Relaxed structures: TiPN3

In TiPN3, every Ti atom was replaced by Mo, Sn or Pt. Each began in the structure of TiPN3, and the atoms and the lattice relaxed within its symmetry.

SnPN3 (Amm2), held on the lattice of TiPN3, relaxed in PBEsol (VASP):
{"group": "Amm2", "cell": {"a": 2.814, "b": 5.316, "c": 8.504}, "sites": [["N", "2a", 0, 0, 0.1841], ["N", "4e", 0.5, 0.2426, 0.9693], ["P", "2b", 0.5, 0, 0.076], ["Sn", "2a", 0, 0, 0.4293]]}
